Relaxed structures: PtSbAs

Films of PtSbAs were cut with (001), (010), (100) or (110) faces. Each has the bulk's composition, and bare surfaces. Indices refer to the conventional cell of the ordered crystal (P21/c). The in-plane lattice was held at the bulk's, and all atoms relaxed.

The (010) surface of PtSbAs (P21/c), 9.4 Å film, relaxed in r2SCAN:
18
Lattice="6.4689 -0.0148 0 -1.5343 6.2778 0 0 0 20.8561" pbc="T T F"
Sb 1.454 3.938 6.424
As 5.565 0.678 6.485
Pt 1.254 1.443 7.389
Pt 3.769 4.736 7.506
Sb 3.776 2.098 7.913
As -0.278 5.278 7.996
As 2.805 5.397 9.626
Sb 0.432 2.201 9.693
Pt 0.479 4.773 10.39
Pt 4.456 1.49 10.466
As 2.129 0.866 11.23
Sb 4.503 4.061 11.163
As 5.213 0.985 12.86
Sb 1.159 4.165 12.943
Pt 1.166 1.527 13.351
Pt 3.681 4.82 13.467
Sb 3.48 2.325 14.432
As -0.63 5.585 14.371

The (010) surface of PtSbAs (P21/c), 9.4 Å film, relaxed in PBEsol:
18
Lattice="6.4318 -0.0001 0 -1.5112 6.2454 0 0 0 20.8561" pbc="T T F"
Sb 1.485 3.895 6.446
As 5.57 0.652 6.493
Pt 1.273 1.419 7.396
Pt 3.775 4.699 7.524
Sb 3.785 2.073 7.928
As -0.254 5.238 8.009
As 2.787 5.384 9.616
Sb 0.439 2.195 9.686
Pt 0.482 4.757 10.385
Pt 4.438 1.488 10.471
As 2.133 0.861 11.24
Sb 4.482 4.05 11.17
As 5.175 1.007 12.847
Sb 1.136 4.172 12.928
Pt 1.145 1.546 13.332
Pt 3.648 4.826 13.46
Sb 3.435 2.35 14.41
As -0.65 5.594 14.363

The (100) surface of PtSbAs (P21/c), 12.5 Å film, relaxed in r2SCAN:
24
Lattice="6.2702 0 0 0 6.4689 0 0 0 23.6182" pbc="T T F"
Sb 5.479 1.663 6.524
Sb 3.926 4.897 6.524
Pt 3.131 0.767 7.376
Pt 0.004 4.001 7.376
As 2.331 3.143 7.711
As 0.804 6.377 7.711
As 3.979 0.684 9.617
As 5.426 3.918 9.617
Pt 3.179 3 10.176
Pt 6.226 6.234 10.176
Sb 0.768 2.198 10.851
Sb 2.367 5.433 10.851
Sb 3.904 2.946 12.767
Sb 5.502 6.18 12.767
Pt 0.044 2.144 13.443
Pt 3.091 5.378 13.443
As 2.291 1.225 14.001
As 0.844 4.46 14.001
As 5.466 2.001 15.907
As 3.939 5.235 15.907
Pt 3.139 1.143 16.242
Pt 6.266 4.377 16.242
Sb 0.791 0.247 17.094
Sb 2.344 3.481 17.094

The (100) surface of PtSbAs (P21/c), 12.5 Å film, relaxed in PBEsol:
24
Lattice="6.2439 0 0 0 6.4318 0 0 0 23.6182" pbc="T T F"
Sb 5.446 1.668 6.555
Sb 3.92 4.883 6.555
Pt 3.107 0.777 7.394
Pt 0.015 3.993 7.394
As 2.316 3.132 7.735
As 0.806 6.348 7.735
As 3.974 0.688 9.627
As 5.392 3.904 9.627
Pt 3.166 2.985 10.181
Pt 6.2 6.201 10.181
Sb 0.768 2.191 10.86
Sb 2.354 5.407 10.86
Sb 3.89 2.923 12.758
Sb 5.476 6.139 12.758
Pt 0.044 2.129 13.438
Pt 3.078 5.345 13.438
As 2.27 1.21 13.991
As 0.852 4.426 13.991
As 5.438 1.982 15.883
As 3.928 5.198 15.883
Pt 3.137 1.121 16.224
Pt 6.229 4.337 16.224
Sb 0.798 0.231 17.064
Sb 2.324 3.447 17.064

The (110) surface of PtSbAs (P21/c), 8.8 Å film, relaxed in r2SCAN:
24
Lattice="6.4689 -0.0105 0 -1.5343 8.8727 0 0 0 21.6025" pbc="T T F"
Sb 1.307 4.206 6.609
Sb -1.128 8.759 7.195
As 0.686 6.72 7.669
Pt 2.997 7.651 7.659
Pt 3.582 3.54 7.777
As -0.438 3.238 8.385
As 3.94 5.702 8.649
Pt 0.484 1.181 9.647
As 2.78 2.165 9.575
Pt -0.284 5.525 9.677
Sb 4.522 0.216 9.789
Sb 2.176 5.437 10.672
Sb -0.288 7.868 10.931
Sb 5.369 4.206 11.814
Pt 2.171 7.78 11.926
As 0.642 2.268 12.028
Pt 2.937 3.252 11.956
As 4.417 7.593 12.953
As 3.86 1.195 13.217
Pt 6.309 0.883 13.825
Pt 5.359 5.644 13.944
As 1.201 6.586 13.933
Sb 3.016 4.547 14.408
Sb 2.115 0.226 14.994

The (110) surface of PtSbAs (P21/c), 8.8 Å film, relaxed in PBEsol:
24
Lattice="6.4318 0 0 -1.5112 8.8313 0 0 0 21.6025" pbc="T T F"
Sb 1.32 4.216 6.642
Sb -1.127 8.764 7.217
As 0.686 6.737 7.683
Pt 2.971 7.661 7.663
Pt 3.573 3.532 7.792
As -0.436 3.217 8.393
As 3.933 5.711 8.628
As 2.753 2.18 9.59
Pt 0.477 1.185 9.658
Pt -0.265 5.506 9.66
Sb 4.485 0.222 9.818
Sb 2.185 5.422 10.667
Sb -0.287 7.828 10.936
Sb 5.356 4.197 11.785
Pt 2.933 3.234 11.944
Pt 2.163 7.745 11.942
As 0.656 2.238 12.012
As 4.397 7.54 12.974
As 3.845 1.202 13.209
Pt 6.268 0.887 13.81
Pt 5.359 5.589 13.939
As 1.213 6.513 13.919
Sb 3.025 4.486 14.386
Sb 2.089 0.203 14.96
